Relaxed structures from a DFT study of Ta on Zn's site in ZnInGaO4 (R3m); ordered model

They can include metastable forms, forms that only their symmetry keeps from distorting, and reference structures, such as a clean host or a free molecule. Many lattices were held, and may come from another functional.

A supercell with the defect (9 Ga, 9 In, 36 O, 1 Ta and 8 Zn atoms, charge +3), relaxed in r2SCAN:
63
Lattice="-4.9757 -8.6182 0 -9.9514 0 0 3.3171 -3.8303 -8.603" pbc="T T T"
Zn -1.645 -6.692 -8.598
Ta 3.307 -3.835 -8.593
O -1.652 -10.615 -8.189
O 1.715 -4.752 -8.182
O -5.043 -4.738 -8.189
O -8.289 -10.528 -8.064
O -4.991 -10.536 -8.045
O -6.647 -7.667 -8.045
O -3.303 -7.65 -8.04
O 0.001 -7.647 -8.04
O -1.648 -4.789 -8.04
O -6.643 -3.835 -6.292
O -10 -9.594 -6.186
O -3.274 -9.601 -6.16
O -4.977 -6.653 -6.161
O -3.358 -3.861 -6.186
Ga -8.313 -10.544 -6.104
Ga -4.974 -10.539 -6.08
O -6.643 -9.58 -6.056
Ga -9.957 -7.657 -6.071
Ga -6.639 -7.655 -6.08
Ga -3.31 -7.656 -6.076
O -8.291 -6.654 -6.137
O -1.664 -6.705 -6.067
Ga -1.659 -4.793 -6.071
O 0.042 -3.852 -6.137
Ga -11.602 -10.516 -5.947
Ga -8.314 -4.799 -5.906
Ga -4.957 -4.789 -5.947
O -3.377 -1.948 -4.169
O -9.927 -7.682 -4.135
O -3.37 -7.69 -4.124
O -6.605 -7.644 -4.122
O -1.666 -4.753 -4.135
O -5.024 -4.737 -4.082
O -6.616 -1.981 -4.082
O 0.027 -1.896 -4.122
O -8.244 -4.758 -4.042
In -6.685 -9.603 -3.195
In -13.231 -9.598 -3.089
In -11.604 -6.698 -3.096
In -4.977 -6.657 -3.089
In -9.941 -9.576 -3.023
In -8.291 -6.712 -3.017
In -9.96 -3.822 -3.017
In -3.313 -3.818 -3.022
In -6.63 -3.827 -2.885
O -11.625 -8.612 -2.008
O -8.25 -8.636 -2.004
O -3.321 -5.759 -2.008
O -9.958 -5.748 -2
O -4.951 -2.856 -1.951
O -1.654 -2.823 -2.003
O -4.982 -8.62 -1.883
O -6.614 -5.784 -1.947
O -8.317 -2.833 -1.947
Zn -11.505 -8.572 -0.054
Zn -8.378 -8.581 -0.053
Zn -13.179 -5.673 -0.054
Zn -11.623 -2.96 -0.052
Zn -9.955 -5.744 -0.034
Zn -6.716 -5.692 0
Zn -8.289 -2.968 0

A supercell with the defect (25 Ga, 25 In, 100 O, 1 Ta and 24 Zn atoms, charge +3), relaxed in r2SCAN:
175
Lattice="-8.2929 -4.7879 8.603 0 9.5758 8.603 -8.2929 4.7879 -8.603" pbc="T T T"
O -8.292 4.788 -6.283
Ga -9.968 3.821 -5.889
Ga -6.616 3.821 -5.889
Ga -8.292 6.723 -5.889
O -9.897 3.862 -4.031
O -6.688 3.862 -4.031
O -8.292 6.641 -4.031
In -13.258 1.921 -3.079
In -3.327 1.921 -3.08
In -8.292 10.522 -3.079
In -9.945 1.903 -2.981
In -6.64 1.903 -2.981
In -11.617 4.799 -2.981
In -4.967 4.799 -2.981
In -9.964 7.662 -2.981
In -6.62 7.662 -2.981
In -8.292 4.788 -2.828
O -11.621 2.867 -1.972
O -4.964 2.867 -1.972
O -8.292 8.632 -1.972
O -8.292 2.84 -1.916
O -9.979 5.762 -1.916
O -6.605 5.762 -1.916
Zn -13.151 0.035 -0.064
Zn -3.433 0.035 -0.064
Zn -11.6 2.879 0.005
Zn -4.985 2.879 0.005
Zn -8.292 8.608 0.005
Zn -8.292 2.856 0.063
Zn -9.966 5.754 0.063
Zn -6.619 5.754 0.063
O -13.288 1.904 0.545
O -3.296 1.904 0.545
O -8.292 10.557 0.545
O -9.969 1.896 0.558
O -6.615 1.896 0.557
O -11.635 4.782 0.558
O -8.292 4.788 0.552
O -4.949 4.782 0.558
O -9.959 7.686 0.557
O -6.626 7.686 0.558
O -13.324 -0.034 2.436
O -3.261 -0.034 2.437
O -14.984 2.842 2.436
O -1.6 2.842 2.436
O -9.953 11.557 2.436
O -6.632 11.557 2.436
Ga -11.611 -0.97 2.527
Ga -8.292 -0.951 2.506
Ga -4.974 -0.97 2.527
O -9.964 -0.01 2.504
O -6.621 -0.01 2.504
Ga -13.289 1.904 2.529
Ga -9.962 1.909 2.525
Ga -6.623 1.909 2.525
Ga -3.296 1.904 2.529
O -11.638 2.856 2.5
O -8.292 2.863 2.484
O -4.946 2.856 2.5
Ga -14.939 4.794 2.527
Ga -11.62 4.782 2.525
Ga -8.292 4.788 2.525
Ga -4.964 4.782 2.525
Ga -1.646 4.794 2.527
O -13.283 5.74 2.504
O -3.301 5.74 2.504
O -9.959 5.751 2.484
O -6.625 5.751 2.484
Ga -13.262 7.658 2.506
Ga -9.951 7.673 2.525
Ga -6.633 7.673 2.525
Ga -3.322 7.658 2.506
O -11.612 8.635 2.504
O -4.973 8.635 2.504
O -8.292 8.652 2.5
Ga -11.62 10.541 2.527
Ga -4.964 10.541 2.527
Ga -8.292 10.558 2.529
O -11.645 -0.937 4.475
O -8.292 -0.907 4.457
O -4.94 -0.937 4.475
O -13.306 1.894 4.471
O -9.957 1.924 4.467
O -6.627 1.924 4.467
O -3.279 1.894 4.472
O -14.926 4.747 4.474
O -1.658 4.747 4.475
O -11.606 4.778 4.467
O -8.292 4.788 4.463
O -4.979 4.778 4.467
O -13.225 7.636 4.457
O -3.36 7.636 4.457
O -9.941 7.662 4.467
O -6.644 7.662 4.467
O -11.574 10.554 4.474
O -8.292 10.577 4.472
O -5.011 10.554 4.474
In -8.292 -2.805 5.451
In -9.957 0.022 5.535
In -6.628 0.022 5.535
In -11.608 2.874 5.538
In -8.292 2.879 5.541
In -4.977 2.874 5.538
In -13.252 5.73 5.535
In -9.945 5.743 5.541
In -6.639 5.743 5.541
In -3.333 5.73 5.535
In -14.868 8.585 5.451
In -11.587 8.613 5.535
In -8.292 8.617 5.538
In -4.997 8.613 5.535
In -1.716 8.585 5.451
O -9.941 -1.92 6.587
O -6.644 -1.92 6.588
O -11.597 0.97 6.623
O -8.292 0.961 6.602
O -4.988 0.97 6.623
O -13.251 3.836 6.623
O -9.95 3.831 6.602
O -6.634 3.831 6.602
O -3.333 3.836 6.623
O -14.926 6.715 6.587
O -11.607 6.702 6.602
O -8.292 6.702 6.602
O -4.978 6.702 6.602
O -1.658 6.715 6.587
O -13.278 9.57 6.587
O -9.947 9.559 6.623
O -6.638 9.559 6.623
O -3.307 9.57 6.587
Zn -10.039 -1.83 8.539
Zn -6.545 -1.83 8.539
Zn -14.897 6.585 8.539
Zn -1.687 6.585 8.539
Zn -11.604 0.977 8.597
Zn -8.292 0.99 8.562
Zn -4.981 0.977 8.597
Zn -13.249 3.826 8.597
Zn -9.943 3.835 8.562
Zn -6.642 3.835 8.562
Zn -3.335 3.826 8.597
Zn -11.582 6.688 8.562
Zn -8.292 6.694 8.562
Zn -5.002 6.688 8.562
Zn -9.938 9.562 8.597
Zn -6.647 9.562 8.597
O -8.292 -2.949 8.988
O -14.992 8.657 8.988
O -1.592 8.657 8.988
O -9.931 0.012 9.159
O -6.654 0.012 9.159
O -11.592 2.883 9.156
O -8.292 2.885 9.162
O -4.993 2.883 9.156
O -9.94 5.74 9.162
O -6.644 5.74 9.161
O -13.248 5.757 9.159
O -3.337 5.757 9.159
O -11.609 8.595 9.159
O -8.292 8.598 9.156
O -4.975 8.595 9.159
O -8.292 0.975 11.148
Ga -8.292 2.885 11.117
Ga -9.941 5.74 11.117
Ga -6.643 5.74 11.117
O -11.595 6.695 11.148
O -4.99 6.695 11.148
O -9.953 3.83 11.16
O -6.631 3.83 11.16
O -8.292 6.706 11.16
O -8.292 2.9 13.106
O -9.928 5.732 13.106
O -6.657 5.733 13.106
O -8.292 4.788 15.316
Ta -8.292 4.788 17.202

A supercell with the defect (9 Ga, 9 In, 36 O, 1 Ta and 8 Zn atoms, charge +3), relaxed in HSE06:
63
Lattice="-4.9688 -8.6062 0 -9.9376 0 0 3.3125 -3.825 -8.6122" pbc="T T T"
Ta 3.306 -3.829 -8.604
O -1.648 -10.605 -8.209
O -5.039 -4.73 -8.209
O 1.722 -4.742 -8.206
O -8.277 -10.515 -8.068
O -4.979 -10.522 -8.05
O -6.635 -7.656 -8.05
O -3.299 -7.642 -8.045
O 0.006 -7.64 -8.046
O -1.645 -4.779 -8.046
O -6.632 -3.83 -6.305
O -9.988 -9.585 -6.185
O -3.265 -9.59 -6.16
O -4.968 -6.64 -6.161
O -3.356 -3.859 -6.184
Ga -8.301 -10.53 -6.112
Ga -4.965 -10.525 -6.087
O -6.632 -9.567 -6.064
Ga -9.943 -7.647 -6.08
Ga -6.628 -7.645 -6.088
Ga -3.304 -7.645 -6.082
O -1.661 -6.697 -6.076
O -8.276 -6.642 -6.138
Ga -1.655 -4.788 -6.08
O 0.049 -3.848 -6.138
Ga -11.585 -10.5 -5.942
Ga -8.301 -4.794 -5.903
Ga -4.948 -4.784 -5.942
O -3.368 -1.945 -4.176
O -9.912 -7.67 -4.145
O -3.365 -7.68 -4.129
O -6.591 -7.638 -4.126
O -5.017 -4.733 -4.086
O -1.661 -4.749 -4.145
O -6.607 -1.979 -4.086
O 0.028 -1.89 -4.126
O -8.23 -4.752 -4.049
In -6.675 -9.592 -3.203
In -13.211 -9.585 -3.096
In -11.585 -6.689 -3.11
In -4.968 -6.649 -3.096
In -9.924 -9.564 -3.038
In -8.278 -6.704 -3.031
In -9.945 -3.817 -3.031
In -3.306 -3.813 -3.038
In -6.619 -3.822 -2.896
O -11.603 -8.6 -2.029
O -8.24 -8.623 -2.024
O -6.605 -5.775 -1.967
O -9.941 -5.74 -2.018
O -3.312 -5.748 -2.029
O -4.942 -2.853 -1.969
O -8.303 -2.833 -1.967
O -1.65 -2.825 -2.024
O -4.969 -8.606 -1.879
Zn -11.491 -8.562 -0.067
Zn -8.362 -8.569 -0.064
Zn -13.161 -5.669 -0.067
Zn -1.666 -2.956 -0.065
Zn -9.939 -5.737 -0.042
Zn -6.705 -5.686 -0.013
Zn -8.277 -2.963 -0.013
Zn -4.953 -2.859 -0.004

A supercell with the defect (9 Ga, 9 In, 36 O, 1 Ta and 8 Zn atoms, charge +3), relaxed in PBEsol:
63
Lattice="-4.9748 -8.6167 0 -9.9497 0 0 3.3166 -3.8296 -8.5971" pbc="T T T"
Ta 3.308 -3.835 -8.592
O -1.649 -10.611 -8.193
O 1.714 -4.754 -8.182
O -5.038 -4.738 -8.193
O -8.282 -10.525 -8.063
O -4.991 -10.532 -8.045
O -6.643 -7.671 -8.045
O -3.299 -7.648 -8.041
O 0.004 -7.646 -8.042
O -1.646 -4.788 -8.043
O -6.64 -3.835 -6.3
O -9.998 -9.595 -6.195
O -3.271 -9.601 -6.167
O -4.974 -6.651 -6.167
O -3.358 -3.863 -6.194
Ga -8.31 -10.543 -6.103
Ga -4.971 -10.538 -6.079
Ga -9.954 -7.656 -6.072
Ga -6.636 -7.654 -6.08
Ga -3.307 -7.654 -6.075
O -8.288 -6.653 -6.144
O -1.661 -6.704 -6.068
Ga -1.657 -4.793 -6.072
O 0.045 -3.852 -6.144
O -6.64 -9.579 -6.047
Ga -11.599 -10.515 -5.943
Ga -8.311 -4.799 -5.906
Ga -4.955 -4.789 -5.943
O -3.377 -1.95 -4.168
O -9.922 -7.683 -4.136
O -3.368 -7.689 -4.123
O -6.602 -7.641 -4.121
O -1.664 -4.752 -4.136
O -5.022 -4.736 -4.079
O -6.612 -1.981 -4.079
O 0.031 -1.898 -4.121
O -8.241 -4.758 -4.042
In -6.682 -9.603 -3.199
In -13.227 -9.597 -3.086
In -11.6 -6.698 -3.101
In -4.974 -6.657 -3.086
In -9.937 -9.574 -3.021
In -8.288 -6.712 -3.019
In -9.956 -3.822 -3.018
In -3.31 -3.819 -3.021
In -6.628 -3.827 -2.885
O -11.621 -8.609 -2.01
O -8.245 -8.636 -2.006
O -3.316 -5.759 -2.01
O -9.955 -5.748 -2.005
O -4.948 -2.857 -1.953
O -1.651 -2.823 -2.006
O -4.98 -8.62 -1.889
O -6.612 -5.784 -1.949
O -8.314 -2.834 -1.949
Zn -11.506 -8.571 -0.056
Zn -8.37 -8.579 -0.055
Zn -13.176 -5.677 -0.056
Zn -11.616 -2.958 -0.055
Zn -9.952 -5.744 -0.043
Zn -6.714 -5.692 -0.003
Zn -8.287 -2.967 -0.003
Zn -4.959 -2.861 0
